Monoclinic Hf3Zr5Al4 from first principles

This crystal was modelled from Ti2Al (P-62m) by replacing Ti by Zr, then replacing 37.5% of the Zr by Hf in an ordered pattern.

r2SCAN: meta-GGA DFT, gave the structure
HISS: hybrid DFT, relaxed for itself
PBEsol: plane-wave DFT, relaxed for itself

Computing times, on virtual CPUs of a shared AMD EPYC server
Method | k-points | One run
r2SCAN | 6×6×6 | 3.3 min on 1 CPU
PBEsol | 6×6×6 | 2.1 min on 1 CPU
r2SCAN+D3(BJ) | 6×6×6 | 2.3 min on 1 CPU
HISS | 6×6×6 | 97 s on 12 CPUs
One run is the wall time to compute the 12-atom cell from scratch, at fixed geometry with those k-points, plus any analysis of its bands, orbitals and charges, which differs between methods.

HISS tends to make a metal's bands too wide and its moments too large, so a GGA is often nearer to measurement. HISS is a doubly range-separated hybrid on PBE, with exact exchange only at middle range. The density of states is a broadened average over interpolated bands, and can be 20% or more from the value at the Fermi level itself.

The crystal is monoclinic (Cm). Its primitive cell in POSCAR format:
Hf3Zr5Al4
1.0
5.4935 -0.021 0
-2.7649 4.7867 4.7536
-2.7286 -4.7657 4.7536
Al Hf Zr
4 3 5
Direct
0.9944 0.3221 0.6779
0.4978 0.84 0.16
0.505 0.1582 0.8418
0.0048 0.6784 0.3216
0.0028 0.0019 0.9981
0.0639 0.4408 0.0639
0.5592 0.9361 0.5592
0.4923 0.5025 0.4975
0.6378 0.2582 0.2584
0.1212 0.7416 0.7418
0.557 0.5567 0.9366
0.0637 0.0634 0.4433

Property | r2SCAN | HISS | PBEsol
Formation energy (eV/atom) | −0.249 | n/a | −0.226
Volume per atom (Å³) | 20.79 | 20.88 | 20.21
Bulk modulus (GPa) | n/a | n/a | 105
Density of states within 0.4 eV of E_F (states/eV per atom) | 0.63 | 0.37 | 0.80
Shear modulus (GPa) | n/a | n/a | 59
Debye temperature from elasticity (K) | n/a | n/a | 340

It has no band gap in r2SCAN, and the states at the Fermi level are mainly Zr d and Hf d. It has none in HISS either.

At 0 K, r2SCAN finds no imaginary vibration at the zone centre. Its r2SCAN energy of mixing from Zr2Al and Hf2Al in the P-62m structure is +4 meV/atom.